Relaxed structures: PbSiN2

In PbSiN2, every N atom was replaced by P or As. Each began in the structure of PbSiN2, and the atoms and the lattice relaxed within its symmetry.

PbSiP2 (P3m1), unstable to distortion according to a learned potential, relaxed in PBE+D3(BJ) (Quantum ESPRESSO):
{"group": "P3m1", "cell": {"a": 3.724, "c": 8.453}, "sites": [["P", "1a", 0, 0, 0.3031], ["P", "1b", "1/3", "2/3", 0.931], ["Pb", "1b", "1/3", "2/3", 0.4839], ["Si", "1a", 0, 0, 0.042]]}

PbSiAs2 (P3m1), unstable to distortion according to a learned potential, relaxed in PBE+D3(BJ) (Quantum ESPRESSO):
{"group": "P3m1", "cell": {"a": 3.883, "c": 8.67}, "sites": [["As", "1a", 0, 0, 0.3087], ["As", "1b", "1/3", "2/3", 0.9219], ["Pb", "1b", "1/3", "2/3", 0.4891], ["Si", "1a", 0, 0, 0.0404]]}
